Relaxed structures: Bi3SbTe6

Films of Bi3SbTe6 with (010) faces were cut to different thicknesses. Each has the bulk's composition, and bare surfaces. Indices refer to the conventional cell of the ordered crystal (P21/m). The in-plane lattice was held at the bulk's, and all atoms relaxed.

The (010) surface of Bi3SbTe6 (P21/m), 4.3 Å film, relaxed in PBEsol:
20
Lattice="13.0382 -0.0413 0 -4.1607 12.1434 0 0 0 15.1587" pbc="T T F"
Te -0.774 8.669 5.696
Te 10.243 1.638 5.899
Te 2.808 10.644 6.225
Te -0.721 4.926 6.424
Te 6.115 5.273 6.551
Bi 4.548 8.113 6.714
Te 2.498 2.437 6.894
Bi 9.145 4.775 6.974
Sb -3.067 9.551 7.216
Bi 0.114 12.117 7.262
Bi 8.763 -0.015 7.897
Sb 11.945 2.551 7.942
Bi -0.267 7.327 8.184
Te 6.38 9.665 8.265
Bi 4.329 3.989 8.444
Te 2.763 6.829 8.608
Te 9.599 7.177 8.735
Te 6.07 1.458 8.934
Te -1.366 10.464 9.26
Te 9.651 3.433 9.463

The (010) surface of Bi3SbTe6 (P21/m), 6.5 Å film, relaxed in PBEsol:
30
Lattice="13.0382 -0.0413 0 -4.1607 12.1434 0 0 0 17.3173" pbc="T T F"
Te 6.227 5.078 6.243
Te 3.329 10.432 6.311
Bi 0.645 12.085 6.274
Te 2.904 2.458 6.514
Bi 9.364 5.068 6.495
Bi 4.462 7.585 6.536
Te -0.593 4.965 6.556
Te 11.669 0.417 6.674
Te -1.285 9.948 6.7
Sb 8.905 10.162 7.202
Te 6.13 1.03 8.659
Te 1.587 1.289 8.659
Sb 12.024 2.692 8.659
Te 8.975 3.117 8.659
Bi 4.807 3.855 8.659
Te 2.778 6.351 8.659
Bi -0.522 7.055 8.659
Te 9.501 7.149 8.659
Te 6.262 8.751 8.659
Bi 4.905 11.458 8.659
Sb 8.905 10.162 10.116
Te 11.669 0.417 10.643
Te -1.285 9.948 10.617
Te 2.904 2.458 10.803
Te -0.593 4.965 10.761
Bi 9.364 5.068 10.823
Bi 4.462 7.585 10.782
Te 3.329 10.432 11.006
Bi 0.645 12.085 11.043
Te 6.227 5.078 11.075

The (010) surface of Bi3SbTe6 (P21/m), 8.6 Å film, relaxed in PBEsol:
40
Lattice="13.0382 -0.0413 0 -4.1607 12.1434 0 0 0 19.476" pbc="T T F"
Te 12.132 0.374 6.218
Te -1.977 9.507 6.2
Te -0.985 4.823 6.31
Te 2.301 3.035 6.486
Te 5.737 5.106 6.533
Bi 3.941 7.488 6.504
Te 1.701 10.074 6.824
Bi 3.697 0.187 7.019
Bi 9.108 4.885 7.016
Te 5.897 9.156 7.822
Sb -0.199 2.574 7.903
Sb 9.045 10.476 7.885
Bi 3.901 11.394 8.153
Bi -0.892 7.468 8.312
Te 5.804 1.605 8.642
Bi 3.987 4.153 8.734
Te 9.614 2.675 8.831
Te 2.474 6.809 8.894
Te 9.266 7.004 9.012
Te 1.938 0.108 9.353
Te 6.94 11.995 10.123
Te -0.389 5.099 10.464
Te 6.404 5.293 10.582
Te -0.736 9.427 10.645
Bi 4.891 7.949 10.742
Te 3.073 10.497 10.834
Bi 9.77 4.634 11.164
Bi 4.976 0.708 11.323
Sb -0.168 1.626 11.591
Sb 9.077 9.528 11.573
Te 2.981 2.946 11.654
Bi -0.231 7.217 12.46
Bi 5.18 11.915 12.457
Te 7.177 2.029 12.652
Te 3.14 6.996 12.943
Bi 4.936 4.614 12.972
Te 6.576 9.067 12.99
Te 9.863 7.279 13.166
Te 10.855 2.595 13.276
Te -3.255 11.728 13.258

The (010) surface of Bi3SbTe6 (P21/m), 8.6 Å film, relaxed in r2SCAN:
40
Lattice="13.6023 -0.0089 0 -4.3096 12.4584 0 0 0 19.476" pbc="T T F"
Te 12.994 0.558 6.048
Te -0.931 4.943 6.142
Te -2.003 9.824 6.219
Te 2.6 3.282 6.329
Bi 4.172 7.648 6.444
Te 6.014 5.375 6.547
Bi 4 0.272 6.943
Bi 9.825 4.919 6.942
Te 1.716 10.414 6.929
Sb 0.157 2.765 7.668
Te 6.004 9.478 7.739
Sb 9.634 11.018 7.817
Bi 3.99 11.622 8.215
Bi -1.016 7.764 8.346
Te 6.069 1.739 8.547
Bi 4.256 4.343 8.688
Te 2.681 6.977 8.83
Te 10.196 2.791 8.85
Te 9.754 7.107 8.875
Te 2.144 0.276 9.216
Te 7.149 12.173 10.26
Te -0.462 5.342 10.601
Te 6.612 5.472 10.646
Te -0.903 9.658 10.626
Bi 5.037 8.107 10.788
Te 3.224 10.711 10.929
Bi 10.308 4.685 11.13
Bi 5.303 0.827 11.261
Sb -0.342 1.431 11.659
Te 3.289 2.971 11.737
Sb 9.136 9.685 11.808
Te 7.577 2.035 12.547
Bi -0.532 7.531 12.534
Bi 5.293 12.177 12.533
Te 3.279 7.074 12.929
Bi 5.121 4.802 13.032
Te 6.692 9.167 13.147
Te 11.296 2.625 13.257
Te 10.223 7.507 13.334
Te -3.701 11.891 13.428
